Relaxed structures: TaNO

Films of TaNO with (001) faces were cut to different thicknesses. Each has the bulk's composition, and bare surfaces. The in-plane lattice was held at the bulk's, and all atoms relaxed.

The (001) surface of TaNO (P21/c), 5.1 Å film, relaxed in PBEsol (VASP):
12
Lattice="4.9575 0 0 0 5.0281 0 0 0 17.906" pbc="T T F"
N 3.158 3.903 6.642
O 0.845 1.427 6.971
Ta 4.324 2.757 7.638
Ta 2.102 0.098 7.709
O 0.701 3.936 8.334
N 3.426 1.278 8.605
N 3.298 3.75 9.301
O 1.066 1.092 9.571
Ta 4.622 4.93 10.197
Ta 2.4 2.271 10.268
O 0.922 3.601 10.935
N 3.566 1.125 11.264

The (001) surface of TaNO (P21/c), 7.7 Å film, relaxed in PBEsol (VASP):
18
Lattice="4.9575 0 0 0 5.0281 0 0 0 20.4571" pbc="T T F"
N 3.106 3.972 6.587
O 0.898 1.523 7.023
Ta 4.275 2.816 7.575
Ta 2.113 0.166 7.742
O 0.605 4.037 8.283
N 3.537 1.285 8.637
N 3.208 3.765 9.162
O 1.276 0.921 9.677
Ta 4.62 4.79 10.13
Ta 2.546 2.276 10.327
O 0.932 3.435 10.78
N 3.957 1.251 11.296
N 3.629 3.799 11.82
O 1.603 1.523 12.174
Ta 0.095 2.68 12.715
Ta 2.891 0.302 12.882
O 1.31 4.037 13.434
N 4.06 1.458 13.87

The (001) surface of TaNO (P21/c), 10.2 Å film, relaxed in PBEsol (VASP):
24
Lattice="4.9575 0 0 0 5.0281 0 0 0 23.0082" pbc="T T F"
N 3.136 3.944 6.568
O 0.945 1.491 7.056
Ta 4.284 2.777 7.574
Ta 2.148 0.111 7.751
O 0.602 4.015 8.26
N 3.594 1.212 8.665
N 3.194 3.692 9.117
O 1.319 0.863 9.717
Ta 4.595 4.793 10.078
Ta 2.566 2.236 10.362
O 0.907 3.402 10.76
N 4.044 1.24 11.335
N 3.563 3.788 11.674
O 1.743 1.626 12.249
Ta 0.084 2.792 12.646
Ta 3.013 0.235 12.93
O 1.331 4.165 13.291
N 4.413 1.336 13.891
N 4.014 3.816 14.344
O 2.048 1.014 14.748
Ta 0.502 4.917 15.258
Ta 3.323 2.251 15.435
O 1.704 3.537 15.952
N 4.471 1.084 16.44
